Relaxed structures: GaAlO3

In GaAlO3, one O atom in 18 (next to 1 Al and 2 Ga) was replaced by N or Cl. All runs used one cell of 30 atoms, in which the atoms and the lattice relaxed.

N substituting for O (next to 1 Al and 2 Ga) in GaAlO3 (Cm), 1 in 18, spin-polarized, relaxed in PBE (VASP):
30
Lattice="-1.3703 -3.0205 5.5742 -4.8002 -1.51 -5.5965 6.1704 -4.5303 0.0228" pbc="T T T"
O 0.907 -4.53 -4.16
Ga -3.272 -3.026 -3.836
O -1.337 -3.034 -3.153
O 2.784 -6.042 -2.378
O -3.356 -4.519 -2.403
Al -1.516 -4.529 -1.751
Al -1.57 -1.51 -1.76
O 0.345 -7.543 -1.476
O 0.334 -4.538 -1.448
Ga 1.344 -6.039 -1.156
Ga -4.805 -4.526 -1.186
Ga 1.362 -3.025 -1.165
O -1.789 -6.037 -0.599
O 4.356 -4.525 -0.581
O -1.812 -3.03 -0.597
O 1.869 -6.032 0.608
O -4.281 -4.521 0.589
O 1.882 -3.039 0.609
Al -1.406 -6.047 1.147
Al -1.41 -3.017 1.144
Al 4.774 -4.528 1.156
O -0.452 -1.511 1.372
O -0.483 -4.53 1.49
Ga 1.517 -7.544 1.77
Ga 1.538 -4.531 1.79
O -2.706 -3.002 2.42
O 3.49 -4.535 2.455
O 1.443 -6.05 3.196
Al 3.288 -6.042 3.843
N -1.041 -4.53 4.065

Cl substituting for O (next to 1 Al and 2 Ga) in GaAlO3 (Cm), 1 in 18, relaxed in PBE (VASP):
30
Lattice="-1.402 -3.0379 5.6848 -4.9002 -1.5182 -5.7045 6.3039 -4.5583 0.0198" pbc="T T T"
O 0.87 -4.552 -4.279
Ga -3.406 -3.047 -3.913
O -1.362 -3.003 -3.192
O -3.368 -4.554 -2.481
O 2.724 -6.07 -2.446
Al -1.508 -4.55 -1.838
Al -1.841 -1.521 -1.823
O 0.345 -7.631 -1.494
O 0.334 -4.523 -1.498
Ga 1.267 -6.074 -1.156
Ga -4.561 -4.243 -1.093
Ga 1.723 -3.347 -1.072
O -1.807 -6.075 -0.648
O 4.402 -4.568 -0.618
O -1.923 -3.032 -0.635
O 1.845 -6.072 0.625
O -4.359 -4.534 0.694
O 1.978 -3.064 0.706
Al -1.472 -6.064 1.141
Al -1.487 -3.045 1.146
Al 4.849 -4.563 1.154
O -0.519 -4.546 1.39
O -0.52 -1.535 1.394
Ga 1.482 -7.57 1.807
Ga 1.525 -4.574 1.832
O 3.598 -4.579 2.505
O -2.772 -3.05 2.489
O 1.525 -6.087 3.227
Al 3.402 -6.087 3.864
Cl -0.94 -4.554 4.212
